Relaxed structures: CeSi2

In CeSi2, one Si atom in 20 was replaced by Al, Ge or As. All runs used one cell of 30 atoms, in which the atoms and the lattice relaxed.

CeSi2 (I41/amd), relaxed in r2SCAN:
{"group": "I4_1/amd", "origin": 2, "cell": {"a": 4.098, "c": 14.115}, "sites": [["Ce", "4b", 0, 0.25, 0.375], ["Si", "8e", 0, 0.25, 0.7915]]}

Al substituting for Si in CeSi2 (I41/amd), 1 in 20, relaxed in r2SCAN:
30
Lattice="4.1169 8.1972 0 8.2349 -4.0991 0 2.059 -6.1482 -7.0728" pbc="T T T"
Ce 10.26 -6.179 -7.051
Ce 2.092 -6.118 -7.051
Ce 6.211 -2.075 -7.054
Ce 10.259 -2.025 -7.054
Si 8.232 -8.201 -5.904
Si 4.12 -4.096 -5.904
Si 8.242 -4.101 -5.888
Si 12.352 -4.099 -5.863
Si 8.227 0.002 -5.888
Si 8.228 -6.151 -4.722
Si 4.111 -2.059 -4.716
Si 8.235 -2.05 -4.708
Si 12.358 -2.04 -4.716
Si 8.241 2.052 -4.722
Ce 6.177 -4.073 -3.571
Ce 10.292 -0.026 -3.571
Ce 10.293 -4.091 -3.535
Ce 6.177 -0.009 -3.535
Ce 6.176 4.098 -3.546
Si 4.109 -2.051 -2.354
Si 8.208 2.048 -2.368
Si 12.379 2.05 -2.368
Si 4.126 2.051 -2.354
Si 8.235 -2.05 -2.343
Si 6.167 -2.075 -1.191
Si 6.177 2.042 -1.174
Al 10.293 2.049 -1.179
Si 2.068 2.075 -1.191
Si 6.175 6.155 -1.174
Ce 4.117 0 -0.006

Al substituting for Si in CeSi2 (I41/amd), 1 in 20, relaxed in PBEsol:
30
Lattice="4.0608 8.0807 0 8.1226 -4.0408 0 2.0309 -6.0607 -7.0696" pbc="T T T"
Ce 10.119 -6.089 -7.052
Ce 2.066 -6.032 -7.052
Ce 6.127 -2.043 -7.048
Ce 10.118 -1.998 -7.048
Si 8.122 -8.084 -5.905
Si 4.063 -4.038 -5.905
Si 8.133 -4.043 -5.89
Si 12.184 -4.041 -5.867
Si 8.112 0.002 -5.89
Si 8.117 -6.064 -4.714
Si 4.054 -2.029 -4.709
Si 8.123 -2.021 -4.699
Si 12.191 -2.013 -4.709
Si 8.128 2.023 -4.714
Ce 6.092 -4.02 -3.573
Ce 10.153 -0.022 -3.573
Ce 10.155 -4.034 -3.53
Ce 6.09 -0.007 -3.53
Ce 6.092 4.04 -3.545
Si 4.055 -2.023 -2.359
Si 4.068 2.023 -2.359
Si 8.093 2.019 -2.372
Si 12.213 2.02 -2.372
Si 8.123 -2.021 -2.349
Si 6.084 -2.053 -1.185
Si 6.09 2.015 -1.169
Al 10.153 2.02 -1.177
Si 2.038 2.053 -1.185
Si 6.093 6.066 -1.169
Ce 4.061 0 -0.003

Ge substituting for Si in CeSi2 (I41/amd), 1 in 20, relaxed in r2SCAN:
30
Lattice="4.1054 8.1988 0 8.2108 -4.0994 0 2.0527 -6.1491 -7.0812" pbc="T T T"
Ce 10.252 -6.159 -7.074
Ce 2.064 -6.139 -7.074
Ce 6.169 -2.058 -7.076
Ce 10.253 -2.041 -7.076
Si 8.209 -8.199 -5.904
Si 4.107 -4.099 -5.904
Si 8.212 -4.094 -5.897
Si 8.21 -0.005 -5.897
Si 12.316 -4.099 -5.841
Si 8.204 -6.148 -4.735
Si 4.103 -2.063 -4.713
Si 8.211 -2.05 -4.715
Si 12.319 -2.037 -4.713
Si 8.218 2.048 -4.735
Ce 6.158 -4.087 -3.55
Ce 10.263 -0.012 -3.55
Ce 10.267 -4.096 -3.542
Ce 6.154 -0.004 -3.542
Ce 6.158 4.099 -3.541
Si 4.111 -2.052 -2.356
Si 8.211 -2.05 -2.357
Si 8.151 2.049 -2.391
Si 4.1 2.052 -2.356
Si 12.376 2.051 -2.391
Si 6.161 -2.053 -1.182
Si 6.145 2.048 -1.174
Ge 10.263 2.05 -1.192
Si 2.05 2.053 -1.182
Si 6.171 6.151 -1.174
Ce 4.105 0 -0.006

Ge substituting for Si in CeSi2 (I41/amd), 1 in 20, relaxed in PBEsol:
30
Lattice="4.0487 8.0855 0 8.0977 -4.0429 0 2.0245 -6.0642 -7.0703" pbc="T T T"
Ce 2.034 -6.055 -7.064
Ce 10.112 -6.073 -7.064
Ce 6.082 -2.028 -7.063
Ce 10.113 -2.015 -7.063
Si 8.096 -8.087 -5.9
Si 4.051 -4.042 -5.9
Si 8.101 -4.039 -5.893
Si 8.095 -0.004 -5.893
Si 12.146 -4.043 -5.842
Si 8.091 -6.064 -4.723
Si 4.046 -2.033 -4.701
Si 8.098 -2.021 -4.704
Si 12.15 -2.01 -4.701
Si 8.104 2.021 -4.723
Ce 6.073 -4.034 -3.546
Ce 10.124 -4.039 -3.534
Ce 6.071 -0.004 -3.534
Ce 10.122 -0.009 -3.546
Ce 6.073 4.043 -3.541
Si 4.052 -2.024 -2.356
Si 8.098 -2.021 -2.358
Si 4.046 2.024 -2.356
Si 8.047 2.021 -2.39
Si 12.197 2.021 -2.39
Si 6.075 -2.026 -1.177
Si 2.023 2.026 -1.177
Si 6.063 2.021 -1.168
Ge 10.122 2.021 -1.183
Si 6.083 6.065 -1.168
Ce 4.049 0 -0.003
